Relaxed structures: BaSrHf2O6

A uniaxial stress strained BaSrHf2O6 along [110]. Positive strain is tensile. Indices refer to the conventional cell of the ordered crystal (P4/mmm). On the cubic axes of the simpler crystal in which Sr and Ba aren't told apart, [110] is of the type <100>. The atoms and the rest of the lattice relaxed, so that the only stress is the imposed one.

BaSrHf2O6 (P4/mmm), -1% uniaxial strain along [110], relaxed in PBE (Quantum ESPRESSO) (doubtful: the cells may differ in a second way, such as a distortion that only some of them made, so their differences needn't come from the stated change):
{"group": "Cmmm", "cell": {"a": 8.277, "b": 8.358, "c": 4.195}, "sites": [["Ba", "2b", 0, 0.5, 0], ["Hf", "4f", 0.25, 0.25, 0.5], ["O", "4e", 0.25, 0.25, 0], ["O", "4h", 0.218, 0, 0.5], ["O", "4j", 0, 0.276, 0.5], ["Sr", "2a", 0, 0, 0]]}

BaSrHf2O6 (P4/mmm), +1% uniaxial strain along [110], relaxed in PBE (Quantum ESPRESSO) (doubtful: the cells may differ in a second way, such as a distortion that only some of them made, so their differences needn't come from the stated change):
{"group": "Cmmm", "cell": {"a": 8.299, "b": 8.444, "c": 4.18}, "sites": [["Ba", "2d", 0, 0, 0.5], ["Hf", "4e", 0.25, 0.25, 0], ["O", "4f", 0.25, 0.25, 0.5], ["O", "4g", 0.2216, 0.5, 0], ["O", "4i", 0, 0.2272, 0], ["Sr", "2c", 0, 0.5, 0.5]]}

BaSrHf2O6 (P4/mmm), +2% uniaxial strain along [110], relaxed in PBE (Quantum ESPRESSO) (doubtful: the cells may differ in a second way, such as a distortion that only some of them made, so their differences needn't come from the stated change):
{"group": "Cmmm", "cell": {"a": 8.286, "b": 8.528, "c": 4.172}, "sites": [["Ba", "2d", 0, 0, 0.5], ["Hf", "4e", 0.25, 0.25, 0], ["O", "4f", 0.25, 0.25, 0.5], ["O", "4g", 0.2224, 0.5, 0], ["O", "4i", 0, 0.2276, 0], ["Sr", "2c", 0, 0.5, 0.5]]}

BaSrHf2O6 (P4/mmm), +2% uniaxial strain along [110], other dimensions held, relaxed in PBE (Quantum ESPRESSO) (doubtful: the cells may differ in a second way, such as a distortion that only some of them made, so their differences needn't come from the stated change):
{"group": "Cmmm", "cell": {"a": 8.36, "b": 8.528, "c": 4.178}, "sites": [["Ba", "2d", 0, 0, 0.5], ["Hf", "4e", 0.25, 0.25, 0], ["O", "4f", 0.25, 0.25, 0.5], ["O", "4g", 0.2263, 0.5, 0], ["O", "4i", 0, 0.2318, 0], ["Sr", "2c", 0, 0.5, 0.5]]}
